Relaxed structures: TiTaC2

Films of TiTaC2 with (11-20) faces were cut to different thicknesses. Each has the bulk's composition, and bare surfaces. Indices refer to the conventional cell of the ordered crystal (R-3m). On the cubic axes of the simpler crystal in which Ti and Ta aren't told apart, (11-20) is of the type {110}. The in-plane lattice was held at the bulk's, and all atoms relaxed.

The (11-20) surface of TiTaC2 (R-3m), 4.6 Å film, relaxed in PBEsol:
24
Lattice="10.2284 -0.0001 0 -0.9373 5.2805 0 0 0 16.0963" pbc="T T F"
C -0.469 2.64 6.432
C 5.114 0 6.544
C 2.359 1.293 6.491
C 6.932 3.988 6.491
Ta 8.826 0.631 6.628
Ta 0.465 4.649 6.628
Ti 6.019 1.944 6.652
Ti 3.272 3.337 6.652
C 0 0 8.048
Ti 3.762 0.665 8.048
C 7.428 1.292 8.048
Ta 0.973 1.981 8.048
C 4.646 2.64 8.048
Ta 8.318 3.299 8.048
C 1.863 3.988 8.048
Ti 5.529 4.616 8.048
Ti 6.019 1.944 9.444
Ti 3.272 3.337 9.444
Ta 8.826 0.631 9.469
Ta 0.465 4.649 9.469
C 5.114 0 9.552
C 2.359 1.293 9.605
C 6.932 3.988 9.605
C -0.469 2.64 9.664

The (11-20) surface of TiTaC2 (R-3m), 6.2 Å film, relaxed in PBEsol:
32
Lattice="10.2284 -0.0001 0 -0.9373 5.2805 0 0 0 17.6444" pbc="T T F"
C -0.469 2.64 6.442
C 2.338 1.287 6.513
C 6.953 3.993 6.513
C 5.114 0 6.626
Ta 8.815 0.635 6.662
Ti 6.005 1.95 6.699
Ti 3.286 3.331 6.699
Ta 0.476 4.645 6.662
Ta 0.957 1.988 7.943
Ta 8.334 3.292 7.943
C 0 0 8.039
Ti 3.738 0.661 7.97
C 7.41 1.298 8.011
C 4.646 2.64 7.991
C 1.881 3.983 8.011
Ti 5.553 4.62 7.97
C 2.35 1.342 9.633
C -0.469 2.64 9.605
C 6.941 3.938 9.633
C 5.114 0 9.653
Ta 8.803 0.652 9.702
Ti 6.021 1.979 9.675
Ti 3.27 3.301 9.675
Ta 0.489 4.628 9.702
Ti 3.755 0.69 10.945
Ti 5.536 4.59 10.945
Ta 0.945 2.005 10.983
C 4.646 2.64 11.018
Ta 8.346 3.276 10.983
C 7.422 1.353 11.131
C 1.869 3.927 11.131
C 0 0 11.202

The (11-20) surface of TiTaC2 (R-3m), 7.7 Å film, relaxed in PBEsol:
40
Lattice="10.2284 -0.0001 0 -0.9373 5.2805 0 0 0 19.1926" pbc="T T F"
C 2.343 1.284 6.499
C -0.469 2.64 6.451
C 6.948 3.996 6.499
C 5.114 0 6.596
Ta 8.795 0.648 6.65
Ta 0.496 4.632 6.65
Ti 5.992 1.941 6.691
Ti 3.299 3.339 6.691
C 0 0 7.999
Ti 3.765 0.66 8.045
C 7.405 1.305 8.023
Ta 0.988 1.973 7.961
C 4.646 2.64 8.024
Ta 8.303 3.307 7.961
C 1.886 3.976 8.023
Ti 5.526 4.621 8.045
C 5.114 0 9.596
Ta 8.825 0.652 9.596
C 2.356 1.344 9.596
Ti 6.034 1.972 9.596
C -0.469 2.64 9.596
Ti 3.257 3.309 9.596
C 6.935 3.936 9.596
Ta 0.466 4.628 9.596
Ti 3.765 0.66 11.148
Ti 5.526 4.621 11.148
C 0 0 11.194
C 7.405 1.305 11.169
Ta 0.988 1.973 11.232
C 4.646 2.64 11.168
Ta 8.303 3.307 11.232
C 1.886 3.976 11.169
Ta 8.795 0.648 12.543
Ti 5.992 1.941 12.501
Ti 3.299 3.339 12.501
Ta 0.496 4.632 12.543
C 5.114 0 12.597
C 2.343 1.284 12.693
C -0.469 2.64 12.742
C 6.948 3.996 12.693
